Relaxed structures: TaMo2Si6

Films of TaMo2Si6 were cut with (001), (100) or (110) faces. Each has the bulk's composition, and bare surfaces. Indices refer to the conventional cell of the ordered crystal (C2/m). On the tetragonal axes of the simpler crystal in which Mo and Ta aren't told apart, (001) is of the type {114}, (100) is of the type {112} and (110) is of the type {211}. The in-plane lattice was held at the bulk's, and all atoms relaxed.

TaMo2Si6 (C2/m), relaxed in PBEsol (VASP):
{"group": "C2/m", "cell": {"a": 12.067, "b": 4.548, "c": 4.57, "beta": 101.26}, "sites": [["Mo", "4i", 0.167, 0, 0.3324], ["Si", "4i", 0.0556, 0, 0.778], ["Si", "4i", 0.1129, 0.5, 0.557], ["Si", "4i", 0.2229, 0.5, 0.1147], ["Ta", "2b", 0, 0.5, 0]]}

The (001) surface of TaMo2Si6 (C2/m), 9.0 Å film, relaxed in r2SCAN (VASP):
18
Lattice="6.4618 -0.0044 0 -1.6096 4.2718 0 0 0 21.4499" pbc="T T F"
Si 4.645 1.75 6.707
Mo 2.417 0.911 7.184
Si 4.85 4.267 7.448
Si 2.526 3.391 7.836
Ta 0.06 2.462 8.398
Si 4.035 1.52 9.045
Si 1.663 0.627 9.516
Mo 4.104 3.986 9.955
Si 1.676 3.071 10.486
Si -0.762 2.152 10.963
Mo 3.271 1.232 11.495
Si 0.859 0.324 11.934
Si 3.34 3.698 12.405
Ta 0.853 2.761 13.052
Si 4.849 1.827 13.614
Si 2.525 0.951 14.002
Mo 0.106 0.04 14.266
Si 2.73 3.468 14.742

The (001) surface of TaMo2Si6 (C2/m), 9.0 Å film, relaxed in PBEsol (VASP):
18
Lattice="6.4479 -0.0007 0 -1.6037 4.2562 0 0 0 21.4499" pbc="T T F"
Si 4.62 1.741 6.704
Mo 2.392 0.901 7.192
Si 4.829 4.25 7.441
Si 2.5 3.372 7.835
Ta 0.051 2.45 8.4
Si 4.019 1.514 9.047
Si 1.654 0.623 9.52
Mo 4.095 3.973 9.95
Si 1.675 3.062 10.481
Si -0.761 2.143 10.969
Mo 3.268 1.231 11.5
Si 0.864 0.326 11.93
Si 3.344 3.69 12.402
Ta 0.863 2.755 13.05
Si 4.862 1.832 13.615
Si 2.534 0.955 14.009
Mo 0.126 0.047 14.258
Si 2.742 3.463 14.746

The (100) surface of TaMo2Si6 (C2/m), 11.8 Å film, relaxed in r2SCAN (VASP):
18
Lattice="4.565 0 0 0 4.5722 0 0 0 24.1947" pbc="T T F"
Si 0 1.699 6.396
Mo 2.283 2.265 7.282
Si 0 3.5 7.848
Si 2.283 0.004 8.411
Ta 0 1.188 9.123
Si 2.283 2.336 9.803
Si 0 3.469 10.46
Mo 2.283 0.063 11.097
Si 0 1.202 11.761
Si 2.283 2.351 12.433
Mo 0 3.49 13.097
Si 2.283 0.084 13.735
Si 0 1.217 14.392
Ta 2.283 2.365 15.072
Si 0 3.55 15.783
Si 2.283 0.053 16.347
Mo 0 1.288 16.912
Si 2.283 1.854 17.798

The (100) surface of TaMo2Si6 (C2/m), 11.8 Å film, relaxed in PBEsol (VASP):
18
Lattice="4.5484 0 0 0 4.5696 0 0 0 24.1947" pbc="T T F"
Si 0 1.61 6.437
Mo 2.274 2.238 7.297
Si 0 3.48 7.833
Si 2.274 4.555 8.413
Ta 0 1.174 9.136
Si 2.274 2.325 9.809
Si 0 3.461 10.462
Mo 2.274 0.059 11.099
Si 0 1.199 11.766
Si 2.274 2.352 12.428
Mo 0 3.493 13.096
Si 2.274 0.091 13.733
Si 0 1.227 14.386
Ta 2.274 2.378 15.058
Si 0 3.566 15.782
Si 2.274 0.071 16.362
Mo 0 1.314 16.898
Si 2.274 1.941 17.758

The (110) surface of TaMo2Si6 (C2/m), 8.5 Å film, relaxed in r2SCAN (VASP):
18
Lattice="4.5722 0.0099 0 -1.1706 6.3549 0 0 0 21.016" pbc="T T F"
Si 0.033 5.521 6.538
Mo 2.272 4.564 7.126
Si 0.031 3.283 7.477
Si 2.253 2.157 7.941
Ta -0.012 0.783 8.298
Si 1.101 5.942 8.81
Si 3.418 4.686 9.349
Mo 1.118 3.472 9.846
Si 3.439 2.248 10.289
Si 1.14 1.034 10.727
Mo 2.29 6.165 11.17
Si -0.009 4.951 11.667
Si 2.308 3.695 12.206
Ta 0.019 2.489 12.718
Si 2.326 1.124 13.075
Si 3.378 6.354 13.539
Mo 1.136 5.072 13.89
Si 3.376 4.116 14.478

The (110) surface of TaMo2Si6 (C2/m), 8.5 Å film, relaxed in PBEsol (VASP):
18
Lattice="4.5696 0.0019 0 -1.1812 6.3388 0 0 0 21.016" pbc="T T F"
Si 0.033 5.534 6.558
Mo 2.265 4.564 7.142
Si 0.02 3.278 7.475
Si 2.249 2.143 7.93
Ta -0.019 0.778 8.309
Si 1.085 5.923 8.835
Si 3.408 4.663 9.356
Mo 1.112 3.461 9.844
Si 3.433 2.234 10.289
Si 1.138 1.031 10.728
Mo 2.278 6.142 11.172
Si -0.018 4.94 11.66
Si 2.304 3.68 12.181
Ta 0.02 2.485 12.707
Si 2.322 1.121 13.086
Si 3.37 6.325 13.541
Mo 1.125 5.039 13.874
Si 3.357 4.069 14.459
